Relaxed structures: CaAg2

In CaAg2, a fraction x of the Ca atoms was replaced by Sr. Every composition used one cell of 12 atoms with 4 of these sites, and the atoms and the lattice relaxed.

CaAg2 (C2/m), relaxed in r2SCAN (our DFT code):
{"group": "C2/m", "cell": {"a": 9.386, "b": 7.233, "c": 4.688, "beta": 119.85}, "sites": [["Ag", "8j", 0.0876, 0.1993, 0.3373], ["Ca", "4i", 0.2041, 0.5, 0.9542]]}

CaAg2 (C2/m), relaxed in PBEsol (our DFT code):
{"group": "C2/m", "cell": {"a": 9.307, "b": 7.116, "c": 4.652, "beta": 119.91}, "sites": [["Ag", "8j", 0.0875, 0.1995, 0.3373], ["Ca", "4i", 0.2046, 0.5, 0.9547]]}

CaAg2 (C2/m), relaxed in HSE06 (our DFT code):
{"group": "C2/m", "cell": {"a": 9.502, "b": 7.326, "c": 4.754, "beta": 119.96}, "sites": [["Ag", "8j", 0.0872, 0.1996, 0.337], ["Ca", "4i", 0.2052, 0.5, 0.9552]]}

CaAg2 (C2/m), relaxed in LDA (SIESTA):
{"group": "C2/m", "cell": {"a": 9.154, "b": 7.041, "c": 4.589, "beta": 120.0}, "sites": [["Ag", "8j", 0.0874, 0.1975, 0.3372], ["Ca", "4i", 0.2026, 0.5, 0.9527]]}

SrCa3Ag8 (Cm), relaxed in PBEsol (our DFT code):
{"group": "Cm", "cell": {"a": 9.354, "b": 7.247, "c": 9.331, "beta": 119.91}, "sites": [["Ag", "4b", 0.0796, 0.3051, 0.6686], ["Ag", "4b", 0.0827, 0.1967, 0.17], ["Ag", "4b", 0.4167, 0.3041, 0.8285], ["Ag", "4b", 0.4201, 0.201, 0.3338], ["Ca", "2a", 0.2259, 0, 0.5208], ["Ca", "2a", 0.2296, 0.5, 0.0247], ["Ca", "2a", 0.2707, 0.5, 0.4756], ["Sr", "2a", 0.2755, 0, 0.9772]]}

SrCa3Ag8 (Cm), relaxed in HSE06 (our DFT code):
{"group": "Cm", "cell": {"a": 9.56, "b": 7.471, "c": 9.531, "beta": 120.05}, "sites": [["Ag", "4b", 0.0799, 0.2021, 0.666], ["Ag", "4b", 0.0835, 0.3038, 0.1716], ["Ag", "4b", 0.417, 0.1973, 0.83], ["Ag", "4b", 0.4204, 0.3052, 0.3314], ["Ca", "2a", 0.23, 0.5, 0.5244], ["Ca", "2a", 0.2696, 0.5, 0.9752], ["Ca", "2a", 0.2741, 0, 0.4798], ["Sr", "2a", 0.2246, 0, 0.0224]]}

SrCa3Ag8 (Cm), relaxed in LDA (SIESTA):
{"group": "Cm", "cell": {"a": 9.193, "b": 7.167, "c": 9.17, "beta": 119.61}, "sites": [["Ag", "4b", 0.0798, 0.3071, 0.6686], ["Ag", "4b", 0.0828, 0.1948, 0.1698], ["Ag", "4b", 0.4166, 0.3063, 0.8286], ["Ag", "4b", 0.4199, 0.1983, 0.3339], ["Ca", "2a", 0.2248, 0, 0.5218], ["Ca", "2a", 0.2287, 0.5, 0.0258], ["Ca", "2a", 0.2718, 0.5, 0.4746], ["Sr", "2a", 0.2765, 0, 0.9759]]}

SrCaAg4 (Cm), relaxed in r2SCAN (our DFT code):
{"group": "Cm", "cell": {"a": 9.439, "b": 7.515, "c": 4.748, "beta": 120.04}, "sites": [["Ag", "4b", 0.0862, 0.1985, 0.3358], ["Ag", "4b", 0.4115, 0.3071, 0.6618], ["Ca", "2a", 0.2071, 0.5, 0.9573], ["Sr", "2a", 0.2976, 0, 0.0473]]}

SrCaAg4 (Cm), relaxed in PBEsol (our DFT code):
{"group": "Cm", "cell": {"a": 9.356, "b": 7.377, "c": 4.707, "beta": 120.09}, "sites": [["Ag", "4b", 0.0865, 0.1972, 0.3362], ["Ag", "4b", 0.4113, 0.3073, 0.6616], ["Ca", "2a", 0.2062, 0.5, 0.9564], ["Sr", "2a", 0.2981, 0, 0.0479]]}

SrCaAg4 (Cm), relaxed in HSE06 (our DFT code):
{"group": "Cm", "cell": {"a": 9.568, "b": 7.605, "c": 4.8, "beta": 119.96}, "sites": [["Ag", "4b", 0.0864, 0.1988, 0.3361], ["Ag", "4b", 0.4115, 0.3067, 0.6618], ["Ca", "2a", 0.2073, 0.5, 0.9575], ["Sr", "2a", 0.2969, 0, 0.0468]]}

SrCaAg4 (Cm), relaxed in LDA (SIESTA):
{"group": "Cm", "cell": {"a": 9.2, "b": 7.281, "c": 4.649, "beta": 120.24}, "sites": [["Ag", "4b", 0.0863, 0.1947, 0.3361], ["Ag", "4b", 0.4115, 0.3089, 0.6617], ["Ca", "2a", 0.204, 0.5, 0.9542], ["Sr", "2a", 0.3005, 0, 0.0502]]}

Sr3CaAg8 (Cm), relaxed in PBEsol (our DFT code):
{"group": "Cm", "cell": {"a": 9.41, "b": 7.48, "c": 9.39, "beta": 119.43}, "sites": [["Ag", "4b", 0.0797, 0.3054, 0.6665], ["Ag", "4b", 0.0826, 0.191, 0.1719], ["Ag", "4b", 0.417, 0.304, 0.8308], ["Ag", "4b", 0.4193, 0.1935, 0.332], ["Ca", "2a", 0.2305, 0, 0.523], ["Sr", "2a", 0.2253, 0.5, 0.0222], ["Sr", "2a", 0.2714, 0, 0.9744], ["Sr", "2a", 0.2754, 0.5, 0.478]]}

Sr3CaAg8 (Cm), relaxed in HSE06 (our DFT code):
{"group": "Cm", "cell": {"a": 9.639, "b": 7.716, "c": 9.603, "beta": 119.66}, "sites": [["Ag", "4b", 0.0799, 0.3036, 0.6663], ["Ag", "4b", 0.0829, 0.1924, 0.172], ["Ag", "4b", 0.4167, 0.3013, 0.8307], ["Ag", "4b", 0.4192, 0.1951, 0.332], ["Ca", "2a", 0.2316, 0, 0.5227], ["Sr", "2a", 0.2262, 0.5, 0.0212], ["Sr", "2a", 0.27, 0, 0.975], ["Sr", "2a", 0.2748, 0.5, 0.479]]}

Sr3CaAg8 (Cm), relaxed in LDA (SIESTA):
{"group": "Cm", "cell": {"a": 9.249, "b": 7.376, "c": 9.237, "beta": 119.14}, "sites": [["Ag", "4b", 0.0797, 0.3077, 0.6664], ["Ag", "4b", 0.0826, 0.1892, 0.1717], ["Ag", "4b", 0.4171, 0.3065, 0.831], ["Ag", "4b", 0.4193, 0.1914, 0.3321], ["Ca", "2a", 0.2291, 0, 0.524], ["Sr", "2a", 0.2241, 0.5, 0.0236], ["Sr", "2a", 0.2728, 0, 0.9733], ["Sr", "2a", 0.2767, 0.5, 0.4767]]}

SrAg2 (C2/m), relaxed in r2SCAN (our DFT code):
{"group": "C2/m", "cell": {"a": 9.539, "b": 7.726, "c": 4.817, "beta": 120.29}, "sites": [["Ag", "8j", 0.0867, 0.195, 0.3367], ["Sr", "4i", 0.2059, 0.5, 0.9558]]}

SrAg2 (C2/m), relaxed in PBEsol (our DFT code):
{"group": "C2/m", "cell": {"a": 9.43, "b": 7.575, "c": 4.771, "beta": 120.32}, "sites": [["Ag", "8j", 0.0871, 0.1931, 0.337], ["Sr", "4i", 0.2043, 0.5, 0.9544]]}

SrAg2 (C2/m), relaxed in HSE06 (our DFT code):
{"group": "C2/m", "cell": {"a": 9.657, "b": 7.826, "c": 4.873, "beta": 120.23}, "sites": [["Ag", "8j", 0.0866, 0.1957, 0.3365], ["Sr", "4i", 0.2067, 0.5, 0.9565]]}

SrAg2 (C2/m), relaxed in LDA (SIESTA):
{"group": "C2/m", "cell": {"a": 9.281, "b": 7.463, "c": 4.714, "beta": 120.5}, "sites": [["Ag", "8j", 0.0871, 0.1907, 0.337], ["Sr", "4i", 0.2015, 0.5, 0.9514]]}
